Cs2LiAgCl4 (P4mm)

Cs2LiAgCl4 was derived from CsAgCl2 (P4/nmm) by replacing 50% of the Ag by Li in an ordered pattern.

How was it computed?
VASP relaxed the cell in PBEsol, with PBE PAW potentials (Li_sv, Cl, Ag, Cs_sv), a 520 eV cutoff, Gaussian smearing of 0.02 eV. That geometry also served for G0W0@PBE (VASP). A copy was also relaxed with the machine-learned potential SevenNet-0.

Computing times, on virtual CPUs of a shared server
Method | k-points | One run
PBEsol (VASP) | 5×5×3 | not given
r2SCAN (Quantum ESPRESSO) | 5×5×3 | 3.8 min on 2 CPUs
HSE06 (Quantum ESPRESSO) | 3×3×2 | 3.1 min on 8 CPUs
G0W0@PBE (VASP) | 2×2×1 | not given
SevenNet-0 | n/a | under 1 s on 1 CPU
One run is the wall time to compute the 8-atom cell from scratch, at fixed geometry with those k-points, plus any analysis of its bands, orbitals and charges, which differs between methods.

A machine-learned potential finds that this structure, once disturbed, distorts and gains at least 9 meV per atom. The G0W0@PBE gap is rough, as its k-mesh is coarse.

Where are the atoms?
Tetragonal, P4mm (No. 99), with a = 4.910 Å, c = 9.585 Å
Cl 1a (0, 0, 0.665), 1b (1/2, 1/2, 0.352), 2c (0, 1/2, 0.986)
Li 1a (0, 0, 0.908)
Ag 1b (1/2, 1/2, 0.094)
Cs 1b (1/2, 1/2, 0.705), 1a (0, 0, 0.304)

What does the calculation predict?
Property | Method and value
Band gap (eV) | PBEsol gives 2.53, G0W0@PBE gives 4.68
Formation energy (eV/atom) | PBEsol gives −1.600, SevenNet-0 gives −1.636
Volume per atom (Å³) | PBEsol gives 28.88, SevenNet-0 gives 31.45
Mean static permittivity | PBEsol gives 8.2
Bulk modulus (GPa) | PBEsol gives 20
Harmonic-mean electron mass (m_e) | PBEsol gives 0.384

In PBEsol the gap is indirect; the valence edge is mainly Cl p and Ag d.

What is known of its stability?
At 0 K, PBEsol finds no imaginary vibration at the zone centre, though SevenNet-0 finds almost no stiffness against one strain.